Relaxed structures: ZrB2

Superlattices of ZrB2 and HfB2 were built with (11-20) interfaces. Each has n planes of Zr and then n of Hf, and n was varied. Each stands free: its atoms and lattice relaxed, so the two kinds of layer share one in-plane lattice. The two pure crystals are given unstrained, in the same structure.

HfZrB4 (Pmmm), 1 + 1 superlattice, relaxed in r2SCAN (our DFT code):
{"group": "Pmmm", "cell": {"a": 3.151, "b": 3.516, "c": 5.461}, "sites": [["B", "2r", 0, 0.5, 0.3317], ["B", "2t", 0.5, 0.5, 0.1652], ["Hf", "1a", 0, 0, 0], ["Zr", "1d", 0.5, 0, 0.5]]}

HfZrB4 (Pmmm), 1 + 1 superlattice, relaxed in PBEsol (our DFT code):
{"group": "Pmmm", "cell": {"a": 3.14, "b": 3.477, "c": 5.442}, "sites": [["B", "2r", 0, 0.5, 0.3319], ["B", "2t", 0.5, 0.5, 0.1654], ["Hf", "1a", 0, 0, 0], ["Zr", "1d", 0.5, 0, 0.5]]}

HfZrB4 (Pmmm), 1 + 1 superlattice, relaxed in BEEF-vdW (VASP):
{"group": "Pmmm", "cell": {"a": 3.155, "b": 3.515, "c": 5.467}, "sites": [["B", "2r", 0, 0.5, 0.3319], ["B", "2t", 0.5, 0.5, 0.1654], ["Hf", "1a", 0, 0, 0], ["Zr", "1d", 0.5, 0, 0.5]]}

HfZrB4 (Pmma), 2 + 2 superlattice, relaxed in PBEsol (our DFT code):
{"group": "Pmma", "cell": {"a": 5.44, "b": 3.478, "c": 6.282}, "sites": [["B", "4j", 0.0829, 0.5, 0.624], ["B", "4j", 0.0838, 0.5, 0.1261], ["Hf", "2e", 0.25, 0, 0.3753], ["Zr", "2e", 0.25, 0, 0.8748]]}

HfZrB4 (Pmma), 2 + 2 superlattice, relaxed in BEEF-vdW (VASP):
{"group": "Pmma", "cell": {"a": 5.465, "b": 3.516, "c": 6.311}, "sites": [["B", "4j", 0.0829, 0.5, 0.624], ["B", "4j", 0.0838, 0.5, 0.1261], ["Hf", "2e", 0.25, 0, 0.3753], ["Zr", "2e", 0.25, 0, 0.8748]]}

HfB2 (P6/mmm), relaxed in BEEF-vdW (VASP):
{"group": "P6/mmm", "cell": {"a": 3.142, "c": 3.485}, "sites": [["B", "2d", "1/3", "2/3", 0.5], ["Hf", "1a", 0, 0, 0]]}
